Cs3RbO2 (Pn-3m)

Cs3RbO2 was modelled from Rb2O (Fm-3m) by replacing 75% of the Rb by Cs in an ordered pattern.

Method
PBEsol: plane-wave DFT (VASP), gave the structure
HSE06@PBE: hybrid DFT (GPAW), at the PBEsol geometry
MACE-MPA-0: machine-learned potential, relaxed for itself

Computing times, on virtual CPUs of a shared server
Method | k-points | One run
PBEsol (VASP) | 4×4×4 | not given
HSE06@PBE (GPAW) | 2×2×2 | 3.4 min on 4 CPUs
MACE-MPA-0 | n/a | under 1 s on 1 CPU
One run is the wall time to compute the 12-atom cell from scratch, at fixed geometry with those k-points, plus any analysis of its bands, orbitals and charges, which differs between methods.

A machine-learned potential finds that this structure, once disturbed, distorts and gains at least 73 meV per atom.

Structure
The crystal is cubic (Pn-3m). Its primitive cell in POSCAR format:
Cs3RbO2
1.0
-6.9977 0 0
0 0 -6.9977
0 -6.9977 0
O Rb Cs
4 2 6
Direct
0 0 0
0 0.5 0.5
0.5 0 0.5
0.5 0.5 0
0.75 0.75 0.75
0.25 0.25 0.25
0.75 0.25 0.25
0.25 0.75 0.25
0.25 0.25 0.75
0.25 0.75 0.75
0.75 0.25 0.75
0.75 0.75 0.25

Stability
At 0 K, MACE-MPA-0 finds it unstable, with imaginary vibration at the zone centre (down to 27i cm⁻¹).

Properties
Property | Method and value
Band gap (eV) | PBEsol gives 1.60, HSE06@PBE gives 3.09
Formation energy (eV/atom) | PBEsol gives −0.996, MACE-MPA-0 gives −0.976
Volume per atom (Å³) | PBEsol gives 28.56, MACE-MPA-0 gives 30.77
Harmonic-mean electron mass (m_e) | PBEsol gives 0.332
Harmonic-mean hole mass (m_e) | PBEsol gives 1.97

In PBEsol the gap is direct in this ordered cell; the valence edge is mainly O p; the conduction edge is mainly Cs s and Rb s.